Crystal record: NaLiMnBr2Cl2 (Pm)

NaLiMnBr2Cl2 was built from Li2MnBr4 (Cmmm) by making a 2 + 2 superlattice of Br and Cl (100) planes, then replacing 50% of the Li by Na in an ordered pattern.

Method
The geometry is from r2SCAN (our DFT code, 500 eV cutoff) under symmetry constraints. Single-point runs followed with G0W0@r2SCAN (VASP). Values from PBEsol (our DFT code) follow a separate relaxation.

Computing times, on virtual CPUs of a shared AMD EPYC server
Method | k-points | One run
r2SCAN (our DFT code) | 7×3×2 | 2.4 min on 1 CPU
PBEsol (our DFT code) | 7×3×2 | 1.9 min on 1 CPU
r2SCAN+SOC (VASP) | 7×3×2 | not given
SCAN (VASP) | 7×3×2 | not given
HSE06 (our DFT code) | 5×2×2 | 2.3 min on 2 CPUs
r2SCANh (VASP) | 4×2×1 | not given
G0W0@r2SCAN (VASP) | 4×2×1 | not given
PBEsol+DMFT (w2dynamics) | 10×4×4 | not given
One run is the wall time to compute the 14-atom cell from scratch, at fixed geometry with those k-points, plus any analysis of its bands, orbitals and charges, which differs between methods. Semilocal runs correct the energies, forces and stresses of HSE06 (our DFT code) for a coarse k-mesh, and a single run's time leaves them out. DMFT's k-points and times are for primitive cells, which can have fewer atoms, and one run covers its bands and all the iterations of its loop.

The G0W0@r2SCAN gap is rough, as its basis and k-mesh aren't fully converged. The formation energy's elemental references include the Br2 molecule and antiferromagnetic fcc Mn. Bulk NaLiMnBr2Cl2 was computed with parallel spins. At its relaxed geometry under PBEsol, the lower of two antiparallel starts ends within 15 meV per magnetic atom, so the true order is left open.

Properties
Property | r2SCAN | G0W0@r2SCAN | PBEsol
Band gap (eV) | 3.06 | 5.70 | 1.71
Formation energy (eV/atom) | −1.769 | n/a | −1.419
Spin moment per atom (μB) | 0.71 | n/a | 0.71
Volume per atom (Å³) | 23.97 | n/a | 23.39

In r2SCAN the valence edge is mainly Br p and Mn d; the conduction edge is mainly Mn d. Dynamical mean-field theory (PBEsol+DMFT in w2dynamics; U = 6.8 eV and J = 0.76 eV on Mn d; a static U of 3 eV on Br p and 4 eV on Cl p) describes the paramagnet at 600 K. Such results depend on U and J, and a gap is typically 0.6 eV off. The paramagnet is an insulator, whose gap is set by a wide band with few states. It has a gap of about 4.8 eV and unscreened d moments of up to 4.9 μB.

Stability
At 0 K, PBEsol finds no imaginary vibration at the zone centre.

Structure
The crystal is monoclinic (Pm). Its primitive cell in extended XYZ format, in Å:
14
Lattice="-3.8397 0 0 0 0.2933 -7.8837 0 -11.1001 0.4149" pbc="T T T"
Na 0 -8.029 -5.414
Na 0 -2.772 -2.06
Li 0 -2.495 -5.804
Li 0 -8.311 -1.669
Mn -1.92 -5.235 -7.641
Mn -1.92 0.129 -3.971
Cl 0 0.141 -5.646
Cl 0 -5.154 -5.945
Cl -1.92 -2.416 -4.057
Cl -1.92 -8.432 -3.457
Br 0 -5.636 -1.687
Br 0 -10.976 -1.652
Br -1.92 -8.195 0.296
Br -1.92 -2.571 -7.724